Relaxed structures: PdAl2

The outermost plane of Al on both faces of a (111) film of PdAl2 was replaced by Sc, Ge or Cd. The film has 12 atoms in its cell. They relaxed, at the in-plane lattice that an earlier step gave it.

A (111) film of PdAl2, about 14 Å thick, relaxed in PBE (Quantum ESPRESSO):
12
Lattice="4.2026 0 0 -2.1013 3.6396 0 0 0 25.0101" pbc="T T F"
Al 0 0 6.754
Pd 0 2.426 7.345
Al 2.101 1.213 8.215
Al 0 2.426 9.901
Pd 2.101 1.213 10.774
Al 0 0 11.657
Al 2.101 1.213 13.353
Pd 0 0 14.236
Al 0 2.426 15.109
Al 0 0 16.795
Pd 0 2.426 17.665
Al 2.101 1.213 18.256

A (111) film of PdAl2, about 14 Å thick, with Sc for the outermost Al, relaxed in PBE (Quantum ESPRESSO):
12
Lattice="4.2026 0 0 -2.1013 3.6396 0 0 0 24.4916" pbc="T T F"
Sc 0 0 5.977
Pd 0 2.426 7.07
Al 2.101 1.213 7.974
Al 0 2.426 9.64
Pd 2.101 1.213 10.531
Al 0 0 11.38
Al 2.101 1.213 13.112
Pd 0 0 13.961
Al 0 2.426 14.852
Al 0 0 16.517
Pd 0 2.426 17.422
Sc 2.101 1.213 18.515

A (111) film of PdAl2, about 14 Å thick, with Ge for the outermost Al, relaxed in PBE (Quantum ESPRESSO):
12
Lattice="4.2026 0 0 -2.1013 3.6396 0 0 0 24.4916" pbc="T T F"
Ge 0 0 6.388
Pd 0 2.426 7.107
Al 2.101 1.213 7.965
Al 0 2.426 9.637
Pd 2.101 1.213 10.551
Al 0 0 11.365
Al 2.101 1.213 13.127
Pd 0 0 13.94
Al 0 2.426 14.854
Al 0 0 16.527
Pd 0 2.426 17.385
Ge 2.101 1.213 18.103

A (111) film of PdAl2, about 14 Å thick, with Cd for the outermost Al, relaxed in PBE (Quantum ESPRESSO):
12
Lattice="4.2026 0 0 -2.1013 3.6396 0 0 0 24.4916" pbc="T T F"
Cd 0 0 5.863
Pd 0 2.426 7.163
Al 2.101 1.213 7.988
Al 0 2.426 9.686
Pd 2.101 1.213 10.543
Al 0 0 11.371
Al 2.101 1.213 13.12
Pd 0 0 13.948
Al 0 2.426 14.805
Al 0 0 16.503
Pd 0 2.426 17.329
Cd 2.101 1.213 18.628
